Relaxed structures: Ga2SiTe

Films of Ga2SiTe with (11-20) faces were cut to different thicknesses. Each has the bulk's composition, and bare surfaces. Indices refer to the conventional cell of the ordered crystal (P3m1). The in-plane lattice was held at the bulk's, and all atoms relaxed.

Ga2SiTe (P3m1), relaxed in PBE (GPAW):
{"group": "P3m1", "cell": {"a": 4.2, "c": 7.031}, "sites": [["Ga", "1a", 0, 0, 0.5476], ["Ga", "1c", "2/3", "1/3", 0.9454], ["Si", "1a", 0, 0, 0.8939], ["Te", "1c", "2/3", "1/3", 0.3611]]}

The (11-20) surface of Ga2SiTe (P3m1), 4.1 Å film, relaxed in PBE (GPAW):
8
Lattice="7.2743 0 0 0 7.0313 0 0 0 15.0749" pbc="T T F"
Si 1.065 0.892 6.097
Te 6.138 4.616 6.463
Ga 0.968 3.08 7.079
Ga 6.377 0.216 7.372
Ga 2.74 0.216 7.703
Ga 4.605 3.08 7.996
Te 2.501 4.616 8.612
Si 4.703 0.892 8.978

The (11-20) surface of Ga2SiTe (P3m1), 6.2 Å film, relaxed in PBE (GPAW):
12
Lattice="7.2743 0 0 0 7.0313 0 0 0 17.1499" pbc="T T F"
Si 1.42 0.761 6.166
Te 5.993 4.56 6.371
Ga 0.878 3.017 6.806
Ga 6.443 0.221 6.955
Ga 2.184 0.459 8.575
Si 4.704 0.91 8.575
Ga 4.896 3.373 8.575
Te 2.395 4.548 8.575
Ga 6.443 0.221 10.195
Ga 0.878 3.017 10.344
Te 5.993 4.56 10.779
Si 1.42 0.761 10.984

The (11-20) surface of Ga2SiTe (P3m1), 8.3 Å film, relaxed in PBE (GPAW):
16
Lattice="7.2743 0 0 0 7.0313 0 0 0 19.2248" pbc="T T F"
Si 1.372 0.756 6.125
Te 6.029 4.549 6.413
Ga 0.885 2.984 6.859
Ga 6.481 0.198 7.074
Ga 2.299 0.432 8.436
Ga 4.869 3.296 8.512
Te 2.415 4.54 8.527
Si 4.747 0.851 8.639
Si 1.11 0.851 10.586
Ga 1.232 3.296 10.712
Te 6.052 4.54 10.698
Ga 5.936 0.432 10.788
Ga 2.844 0.198 12.151
Ga 4.522 2.984 12.366
Te 2.392 4.549 12.811
Si 5.009 0.756 13.1
